Relaxed structures: KEuAu2Al2

Films of KEuAu2Al2 with (010) faces were cut to different thicknesses. Each has the bulk's composition, and bare surfaces. Indices refer to the conventional cell of the ordered crystal (Cm). The in-plane lattice was held at the bulk's, and all atoms relaxed.

The (010) surface of KEuAu2Al2 (Cm), 4.9 Å film, spin-polarized, relaxed in PBE:
12
Lattice="7.8576 -0.002 0 -0.1012 7.6207 0 0 0 15.4359" pbc="T T F"
K 2.396 6.04 5.328
Al 6.703 6.687 5.765
Eu 5.655 2.06 6.388
Au 0.347 0.499 7.32
Au 7.12 4.695 7.29
Al 1.048 2.875 7.717
Al 4.927 6.685 7.719
Au 3.242 0.886 8.146
Au 4.225 4.308 8.116
Eu 1.675 5.871 9.048
Al 2.825 2.878 9.671
K 6.376 2.229 10.108

The (010) surface of KEuAu2Al2 (Cm), 7.3 Å film, spin-polarized, relaxed in PBE:
18
Lattice="7.8576 -0.002 0 -0.1012 7.6207 0 0 0 17.8718" pbc="T T F"
K 3.368 5.996 5.634
Eu 4.245 2.2 6.521
Al 0.9 3.258 6.49
Al 6.867 7.134 6.555
Au 1.288 0.787 6.943
Au 6.636 4.619 6.934
Au 3.703 0.166 8.936
K 6.708 1.957 8.936
Al 2.131 2.36 8.936
Au 3.968 4.186 8.936
Eu 1.113 5.744 8.936
Al 5.576 6.17 8.936
Au 1.288 0.787 10.929
Au 6.636 4.619 10.938
Al 6.867 7.134 11.317
Eu 4.245 2.2 11.351
Al 0.9 3.258 11.382
K 3.368 5.996 12.237

The (010) surface of KEuAu2Al2 (Cm), 9.7 Å film, spin-polarized, relaxed in PBE:
24
Lattice="7.8576 -0.002 0 -0.1012 7.6207 0 0 0 20.3077" pbc="T T F"
K 3.147 5.852 5.719
Al 1.279 3.016 6.516
Au 6.956 4.358 6.547
Al 6.484 6.913 6.467
Au 0.952 0.504 6.644
Eu 4.505 2.037 6.595
Au 4.904 4.381 8.792
Al 5.087 6.985 8.831
Au 2.918 0.623 8.852
Eu 0.46 5.809 8.936
K 7.245 1.997 9.02
Al 2.602 3.239 8.981
K 3.266 5.808 11.288
Al 6.48 7.048 11.326
Eu 4.439 1.997 11.372
Au 1.026 0.572 11.516
Al 1.209 3.175 11.476
Au 6.796 4.433 11.456
Au 4.83 4.313 13.664
Eu 0.526 5.848 13.713
Au 3.077 0.549 13.761
Al 2.606 3.103 13.841
Al 5.157 6.826 13.791
K 7.126 2.041 14.588
